Zr4NbN5 (I4/mmm)

This crystal was modelled from Hf4NbN5 (I4/mmm; itself made from HfN by substitution) by replacing Hf by Zr.

PBEsol: plane-wave DFT (Quantum ESPRESSO), gave the structure
MACE-MPA-0: machine-learned potential, relaxed for itself

Computing times, on virtual CPUs of a shared server
Method | k-points | One run
PBEsol (Quantum ESPRESSO) | 9×9×9 | 83 s on 8 CPUs
MACE-MPA-0 | n/a | under 1 s on 1 CPU
One run is the wall time to compute the 10-atom cell from scratch, at fixed geometry with those k-points, plus any analysis of its bands, orbitals and charges, which differs between methods.

The density of states is a broadened average over interpolated bands, and can be 20% or more from the value at the Fermi level itself.

The crystal is tetragonal (I4/mmm). Its primitive cell in POSCAR format:
Zr4NbN5
1.0
0 -3.1925 0
-3.1925 0 0
1.5962 -1.5962 -11.3052
N Nb Zr
5 1 4
Direct
0.5993 0.4007 0.8014
0 0 0
0.4007 0.5993 0.1986
0.8013 0.1987 0.3974
0.1987 0.8013 0.6026
0.5 0.5 0
0.7002 0.2998 0.5995
0.0975 0.9025 0.805
0.9025 0.0975 0.195
0.2998 0.7002 0.4005

Method | Formation energy (eV/atom) | Volume per atom (Å³) | Bulk modulus (GPa) | Density of states at E_F (states/eV per atom)
PBEsol | −1.813 | 11.52 | n/a | 0.35
MACE-MPA-0 | −1.591 | 12.01 | 263 | n/a

It has no band gap in PBEsol, and the states at the Fermi level are mainly Zr d and Nb d.

At 0 K, MACE-MPA-0 finds it unstable, with imaginary vibration in a supercell of 40 atoms (down to 87i cm⁻¹).